Relaxed structures: CsTe2O6

One point defect at a time was put into CsTe2O6: H interstitial; Xe interstitial. The perfect cell has 36 atoms. Its lattice was held, and the atoms relaxed.

A neutral H interstitial in CsTe2O6 (Fd-3m), 36-atom cell, relaxed in r2SCAN:
37
Lattice="0 -5.2224 -5.2224 0 -5.2224 5.2224 -10.4449 0 0" pbc="T T T"
O -8.39 -5.198 -5.159
O -1.976 -5.307 -5.136
Te -1.243 -6.509 -3.874
Te -9.083 -3.862 -3.858
O -0.024 -5.114 -3.197
Cs -7.67 -7.777 -2.603
O -0.392 -7.67 -2.588
O -2.563 -5.863 -2.612
Cs -2.469 -2.889 -2.588
O -7.831 -4.581 -2.534
O -5.244 -5.803 -2.288
Te -3.874 -6.521 -1.283
Te -6.493 -3.854 -1.276
Te -1.201 -8.978 -1.237
O -7.838 -2.592 -0.576
O -3.65 -4.755 -0.412
O -2.461 -7.269 -0.296
Cs -5.282 -10.271 0.043
O -10.382 -8.305 0.031
O -10.393 -1.951 0.029
O -5.155 -7.165 0.075
O -7.298 -5.24 0.081
Cs -0.006 -5.156 0.07
O -5.222 -2.734 0.511
O -7.743 -7.812 0.645
O -2.403 -2.752 0.713
Te -6.493 -6.45 1.31
Te -3.948 -3.822 1.258
O -5.279 -5.081 1.984
O -2.665 -5.105 2.031
O -9.793 -7.739 2.644
O -5.775 -7.662 2.578
O -7.765 -5.782 2.664
H -3.13 -5.409 2.821
O -4.021 -3.071 3.048
O -10.294 -5.089 3.28
Te -9.087 -6.454 3.951

A neutral H interstitial in CsTe2O6 (Fd-3m), 36-atom cell, relaxed in PBEsol:
37
Lattice="0 -5.2293 -5.2293 0 -5.2293 5.2293 -10.4586 0 0" pbc="T T T"
O -2.011 -5.264 -5.168
O -8.384 -5.225 -5.135
Te -1.277 -6.49 -3.903
Te -9.094 -3.867 -3.855
O -0.069 -5.091 -3.188
O -2.643 -5.821 -2.666
Cs -7.721 -7.793 -2.601
O -0.429 -7.681 -2.637
Cs -2.44 -2.894 -2.621
O -7.876 -4.623 -2.502
O -5.324 -5.825 -2.254
Te -3.89 -6.521 -1.284
Te -1.212 -8.976 -1.239
Te -6.499 -3.89 -1.248
O -3.713 -4.718 -0.452
O -7.88 -2.623 -0.543
O -2.422 -7.23 -0.317
O -10.369 -8.281 0.015
O -10.452 -1.956 -0.001
Cs -5.29 -10.315 0.065
O -5.11 -7.224 0.11
O -7.273 -5.256 0.132
Cs -10.419 -5.154 0.086
O -5.324 -2.78 0.552
O -2.476 -2.694 0.631
O -7.714 -7.849 0.651
Te -3.958 -3.813 1.257
Te -6.46 -6.492 1.351
O -2.574 -5.036 2.003
O -5.184 -5.155 2.051
O -9.822 -7.724 2.627
O -5.732 -7.72 2.616
O -7.721 -5.784 2.711
H -3.111 -5.486 2.69
O -3.997 -3.08 3.07
O -10.283 -5.07 3.266
Te -9.096 -6.462 3.962

A neutral Xe interstitial in CsTe2O6 (Fd-3m), 36-atom cell, relaxed in r2SCAN:
37
Lattice="0 -5.2224 -5.2224 0 -5.2224 5.2224 -10.4449 0 0" pbc="T T T"
Te -9.173 -3.921 -3.921
O -10.429 -5.385 -3.168
O -2.647 -6.026 -2.774
O -5.935 -2.671 -2.672
O -4.673 -7.827 -2.612
O -7.78 -4.686 -2.545
O -9.748 -2.549 -2.544
O -5.209 -5.238 -1.96
Te -3.9 -6.601 -1.38
Te -6.563 -3.962 -1.291
Te -9.073 -1.31 -1.309
Cs -3.925 -1.27 -1.27
O -2.654 -8 -0.807
O -7.807 -2.634 -0.609
O -10.428 -8.391 -0.162
O -3.139 -5.374 -0.152
O -8.383 -0.069 -0.068
O -5.211 -7.18 -0.017
O -7.299 -5.209 0.013
Cs -0.058 -5.222 0.001
O -5.332 -3.286 -0.03
O -10.28 -2.038 0.037
O -1.767 -0.051 -0.047
Cs -5.68 -9.905 0.537
O -7.781 -7.767 0.538
O -2.346 -2.701 0.533
Te -3.836 -3.986 1.236
Te -6.564 -6.512 1.261
Te -1.195 -1.39 1.275
O -5.333 -5.25 1.938
Xe -2.201 -8.317 2.124
O -2.348 -4.691 2.52
O -0.484 -2.677 2.545
O -7.809 -5.832 2.587
Cs -7.819 -2.662 2.561
O -10.283 -5.19 3.186
Te -1.196 -3.949 3.834

A neutral Xe interstitial in CsTe2O6 (Fd-3m), 36-atom cell, relaxed in PBEsol:
37
Lattice="0 -5.2293 -5.2293 0 -5.2293 5.2293 -10.4586 0 0" pbc="T T T"
Cs -5.672 -4.687 -4.686
Te -9.17 -3.933 -3.933
O -10.42 -5.373 -3.173
Xe -2.177 -3.093 -3.093
O -2.644 -5.998 -2.765
O -5.926 -2.681 -2.68
O -7.799 -4.702 -2.578
O -9.762 -2.569 -2.57
O -5.227 -5.258 -1.985
Te -3.902 -6.607 -1.377
Te -6.573 -3.97 -1.295
Te -9.087 -1.314 -1.314
Cs -3.931 -1.284 -1.285
O -2.642 -7.993 -0.769
O -7.816 -2.636 -0.586
O -10.419 -8.402 -0.144
O -3.147 -5.358 -0.131
O -8.384 -0.056 -0.056
O -5.225 -7.216 -0.027
O -7.342 -5.227 0.003
Cs -0.093 -5.23 -0.002
O -5.326 -3.284 -0.018
O -10.305 -2.065 0.029
O -1.801 -0.047 -0.048
O -7.798 -7.808 0.528
O -2.379 -2.71 0.539
Te -3.847 -3.985 1.244
Te -6.572 -6.524 1.259
Te -1.2 -1.385 1.279
O -5.326 -5.247 1.945
O -2.378 -4.691 2.519
O -7.815 -5.816 2.594
Cs -7.82 -2.665 2.564
O -0.459 -2.67 2.558
O -4.669 -2.629 2.602
O -10.304 -5.199 3.164
Te -1.199 -3.95 3.843
